Relaxed structures: GaSb

Films of GaSb with (10-10) faces were cut to different thicknesses. Each has the bulk's composition, and bare surfaces. The in-plane lattice was held at the bulk's, and all atoms relaxed.

The (10-10) surface of GaSb (P63mc), 3.8 Å film, relaxed in PBE (VASP):
4
Lattice="4.3807 0 0 0 7.2199 0 0 0 14.2646" pbc="T T F"
Sb 2.19 4.673 6.095
Ga 0 3.457 6.996
Ga 2.19 7.067 7.269
Sb 0 1.063 8.17

The (10-10) surface of GaSb (P63mc), 7.6 Å film, relaxed in PBE (VASP):
8
Lattice="4.3807 0 0 0 7.2199 0 0 0 18.0585" pbc="T T F"
Sb 2.19 4.459 6.19
Ga 2.19 6.911 7.108
Ga 0 3.837 7.651
Sb 0 1.053 7.791
Sb 0 4.663 10.267
Ga 0 0.227 10.408
Ga 2.19 3.301 10.951
Sb 2.19 0.849 11.869

The (10-10) surface of GaSb (P63mc), 11.4 Å film, relaxed in PBE (VASP):
12
Lattice="4.3807 0 0 0 7.2199 0 0 0 21.8524" pbc="T T F"
Sb 2.19 4.425 6.2
Ga 2.19 6.878 7.093
Ga 0 3.803 7.659
Sb 0 1.027 7.78
Sb 0 4.58 10.248
Ga 0 0.067 10.34
Ga 2.19 3.677 11.512
Sb 2.19 0.97 11.604
Sb 2.19 4.637 14.072
Ga 2.19 0.193 14.193
Ga 0 3.268 14.759
Sb 0 0.815 15.652

The (10-10) surface of GaSb (P63mc), 15.2 Å film, relaxed in PBE (VASP):
16
Lattice="4.3807 0 0 0 7.2199 0 0 0 25.6462" pbc="T T F"
Sb 2.19 4.406 6.209
Ga 2.19 6.863 7.089
Ga 0 3.793 7.673
Sb 0 1.014 7.772
Ga 0 0.04 10.325
Sb 0 4.557 10.264
Ga 2.19 3.665 11.531
Sb 2.19 0.961 11.581
Ga 2.19 0.055 14.115
Sb 2.19 4.571 14.066
Ga 0 3.65 15.322
Sb 0 0.947 15.383
Sb 0 4.623 17.875
Ga 0 0.183 17.974
Ga 2.19 3.253 18.557
Sb 2.19 0.796 19.437
